Computed properties of Mg7HgO8 (Cmmm)

This crystal was built from Mg7ZnO8 (Cmmm; itself made from MgO by substitution) by replacing Zn by Hg.

How was it computed?
We optimised the atoms and lattice with plane-wave r2SCAN in VASP, keeping the symmetry. We then ran the hybrid HSE06 (VASP) on the result.

Computing times, on virtual CPUs of a shared Intel Xeon server
Method | k-points | One run
r2SCAN (VASP) | 5×5×6 | 7.1 min on 2 CPUs
r2SCAN+D3(BJ) (VASP) | 5×5×6 | 19 min on 1 CPU
DD-r2SCANH (VASP) | 3×3×4 | 8.8 min on 12 CPUs
HSE06 (VASP) | 3×3×4 | 5.8 min on 12 CPUs
HSE06+BSE (VASP) | 4×4×5 | 18 min on 16 CPUs
One run is the wall time to compute the 16-atom cell from scratch, at fixed geometry with those k-points, plus any analysis of its bands, orbitals and charges, which differs between methods. One run of DD-r2SCANH (VASP) leaves out the run for its permittivity. The time of a method with +BSE in its name includes its semilocal bands and screening, but not the run whose gap it borrows.

Spin-orbit coupling is left out of the properties listed below, though the crystal holds Hg. For the thermal conductivity, force constants were fitted to randomly displaced supercells, with k-meshes of their own, for the phonons' Boltzmann equation with three-phonon, four-phonon and isotope scattering. The crystal is perfect, ordered and at its 0 K volume, and conduction and scattering by electrons are left out. With r2SCAN or PBEsol, half of about 90 measured crystals came within a fifth and nine in ten within a factor of 2, not counting the softest and most anharmonic, for which no value is given. Heat that tunnels between modes is added, by Wigner's formula. Where no program gave Born charges under r2SCAN, PBEsol's were used, which in eleven tests changed a value by up to 4%. Where vibrations are sensitive to thermal motion, as here, PBEsol has typically come out a sixth too low. A random alloy can conduct several times less than an ordered one, and tens of times less if its masses differ widely. A learned potential lacks long-range dipole forces, and is typically 10 to 25% from DFT.

Where are the atoms?
The crystal is orthorhombic (Cmmm). Its primitive cell in POSCAR format:
Mg7HgO8
1.0
3.0621 -6.1078 0
3.0621 6.1078 0
0 0 4.3044
O Mg Hg
8 7 1
Direct
0.8618 0.5925 0.5
0 0 0
0.1382 0.4075 0.5
0.2441 0.7559 0
0.4075 0.1382 0.5
0.5 0.5 0
0.5925 0.8618 0.5
0.7559 0.2441 0
0.387 0.1293 0
0.5 0.5 0.5
0.613 0.8707 0
0.7553 0.2447 0.5
0.8707 0.613 0
0.1293 0.387 0
0.2447 0.7553 0.5
0 0 0.5

What does the calculation predict?
Property | r2SCAN | HSE06
Band gap (eV) | 1.57 | 2.44
Formation energy (eV/atom) | −2.588 | n/a
Volume per atom (Å³) | 10.06 | n/a
Mean lattice thermal conductivity at 300 K (W/(m K)) | 5.8 | n/a

In r2SCAN the gap is indirect; the valence edge is mainly O p and Hg d. The hybrid DD-r2SCANH in the program VASP disagrees on the band gap, giving 3.50 eV. Excitons were added by the Bethe-Salpeter equation (HSE06+BSE, in VASP), on r2SCAN bands moved rigidly to the gap of HSE06. The equation's k-mesh and limited bands can put its refractive index 5% off, or 10% near the absorption edge. HSE06's gap is often 1 to 3 eV too narrow in a wide-gap crystal, and about 1 eV in a thin film, which puts the excitons too low by as much, and an index up to 15% too high. In HSE06+BSE, the mean refractive index at 589 nm is 2.03.

What is known of its stability?
At 0 K, r2SCAN finds no imaginary vibration at the zone centre.